Crystal record: PbHg2STe2 (P3m1)

This crystal was derived from CdHg2STe2 (P3m1; itself made from HgTe by substitution) by replacing Cd by Pb.

Method
Structure relaxed by PBEsol in the program VASP. Relaxed separately: the machine-learned potential MACE-MPA-0 and r2SCAN (VASP).

Computing times, on virtual CPUs of a shared Intel Xeon server
Method | k-points | One run
PBEsol (VASP) | 7×7×2 | 49 s on 1 CPU
r2SCAN (VASP) | 7×7×2 | 4.6 min on 2 CPUs
MACE-MPA-0 | n/a | under 1 s on 1 CPU
One run is the wall time to compute the 6-atom cell from scratch, at fixed geometry with those k-points, plus any analysis of its bands, orbitals and charges, which differs between methods.

A machine-learned potential finds that this structure, once disturbed, distorts and gains at least 49 meV per atom. Spin-orbit coupling is left out of the properties listed below, though the crystal holds Hg, Pb and Te. The formation energy's elemental references include the S8 molecule.

Properties
Property | PBEsol | MACE-MPA-0 | r2SCAN
Band gap (eV) | 0.07 | n/a | 0.20
Formation energy (eV/atom) | −0.095 | −0.153 | n/a
Volume per atom (Å³) | 34.17 | 36.81 | 35.20
Highest TO phonon at Γ (cm⁻¹) | 165 | 171 | 162

Stability
At 0 K, PBEsol finds a vibration that is very soft or unstable.

Structure
The crystal is trigonal (P3m1). Its primitive cell in POSCAR format:
PbHg2STe2
1.0
4.4431 0 0
-2.2216 3.8479 0
0 0 11.9906
S Pb Te Hg
1 1 2 2
Direct
0 0 0.2792
0 0 0.0277
0.6667 0.3333 0.569
0.3333 0.6667 0.891
0.6667 0.3333 0.3299
0.3333 0.6667 0.6533